Relaxed structures: Zr3TiO8

The amount of N in Zr3TiO8 was varied, by putting it in place of one O atom (4-fold site) in cells of 48, 24 and 12 atoms. In each cell the atoms and the lattice relaxed.

N substituting for O (4-fold site) in Zr3TiO8 (P-43m), 3.12% N, spin-polarized, relaxed in r2SCAN:
{"group": "R3m", "cell": {"a": 14.368, "c": 8.818}, "sites": [["N", "3a", 0, 0, 0.7066], ["O", "3a", 0, 0, 0.2077], ["O", "9b", 0.0691, 0.1383, 0.9331], ["O", "9b", 0.0714, 0.1427, 0.4278], ["O", "9b", 0.1669, 0.3338, 0.5395], ["O", "9b", 0.1669, 0.3339, 0.0448], ["O", "9b", 0.1926, 0.0963, 0.0975], ["O", "9b", 0.1958, 0.0979, 0.598], ["O", "18c", 0.0262, 0.263, 0.763], ["O", "18c", 0.0293, 0.2654, 0.2644], ["Ti", "3a", 0, 0, 0.4933], ["Ti", "9b", 0.0001, 0.5, 0.5007], ["Zr", "9b", 0.0836, 0.1672, 0.1679], ["Zr", "9b", 0.1656, 0.0828, 0.8346], ["Zr", "18c", 0.0008, 0.2506, 0.4993]]}

N substituting for O (4-fold site) in Zr3TiO8 (P-43m), 3.12% N, spin-polarized, relaxed in PBEsol:
{"group": "R3m", "cell": {"a": 14.284, "c": 8.792}, "sites": [["N", "3a", 0, 0, 0.709], ["O", "3a", 0, 0, 0.2078], ["O", "9b", 0.0697, 0.1394, 0.9331], ["O", "9b", 0.0716, 0.1431, 0.4279], ["O", "9b", 0.1669, 0.3338, 0.0464], ["O", "9b", 0.1671, 0.3342, 0.539], ["O", "9b", 0.192, 0.096, 0.0969], ["O", "9b", 0.1951, 0.0975, 0.5976], ["O", "18c", 0.026, 0.263, 0.7621], ["O", "18c", 0.0284, 0.2648, 0.2643], ["Ti", "3a", 0, 0, 0.496], ["Ti", "9b", 0.1667, 0.3335, 0.835], ["Zr", "9b", 0.0835, 0.167, 0.168], ["Zr", "9b", 0.165, 0.0825, 0.8341], ["Zr", "18c", 0.001, 0.2508, 0.4993]]}

N substituting for O (4-fold site) in Zr3TiO8 (P-43m), 6.25% N, spin-polarized, relaxed in r2SCAN:
{"group": "R3m", "cell": {"a": 7.18, "c": 17.717}, "sites": [["N", "3a", 0, 0, 0.8533], ["O", "3a", 0, 0, 0.1031], ["O", "3a", 0, 0, 0.3562], ["O", "3a", 0, 0, 0.6032], ["O", "9b", 0.0482, 0.5241, 0.3812], ["O", "9b", 0.053, 0.5265, 0.8816], ["O", "9b", 0.0563, 0.5282, 0.6329], ["O", "9b", 0.0603, 0.5301, 0.1328], ["Ti", "3a", 0, 0, 0.251], ["Ti", "3a", 0, 0, 0.7472], ["Zr", "9b", 0.0018, 0.5009, 0.7499], ["Zr", "9b", 0.1675, 0.335, 0.5837]]}

N substituting for O (4-fold site) in Zr3TiO8 (P-43m), 6.25% N, spin-polarized, relaxed in PBEsol:
{"group": "R3m", "cell": {"a": 7.138, "c": 17.66}, "sites": [["N", "3a", 0, 0, 0.8544], ["O", "3a", 0, 0, 0.1032], ["O", "3a", 0, 0, 0.3569], ["O", "3a", 0, 0, 0.6027], ["O", "9b", 0.0476, 0.5238, 0.381], ["O", "9b", 0.0523, 0.5261, 0.8812], ["O", "9b", 0.0543, 0.5271, 0.6329], ["O", "9b", 0.0587, 0.5294, 0.1326], ["Ti", "3a", 0, 0, 0.2514], ["Ti", "3a", 0, 0, 0.7482], ["Zr", "9b", 0.0019, 0.5009, 0.7498], ["Zr", "9b", 0.1677, 0.3355, 0.5836]]}

N substituting for O (4-fold site) in Zr3TiO8 (P-43m), 12.5% N, spin-polarized, relaxed in r2SCAN:
{"group": "R3m", "cell": {"a": 7.184, "c": 8.897}, "sites": [["N", "3a", 0, 0, 0.2906], ["O", "3a", 0, 0, 0.7938], ["O", "9b", 0.0495, 0.5248, 0.2381], ["O", "9b", 0.0561, 0.5281, 0.7342], ["Ti", "3a", 0, 0, 0.5032], ["Zr", "9b", 0.0007, 0.5003, 0.4985]]}

N substituting for O (4-fold site) in Zr3TiO8 (P-43m), 12.5% N, spin-polarized, relaxed in PBEsol:
{"group": "R3m", "cell": {"a": 7.146, "c": 8.851}, "sites": [["N", "3a", 0, 0, 0.2883], ["O", "3a", 0, 0, 0.7939], ["O", "9b", 0.0487, 0.5244, 0.2385], ["O", "9b", 0.0543, 0.5271, 0.7347], ["Ti", "3a", 0, 0, 0.5017], ["Zr", "9b", 0.0004, 0.5002, 0.4989]]}
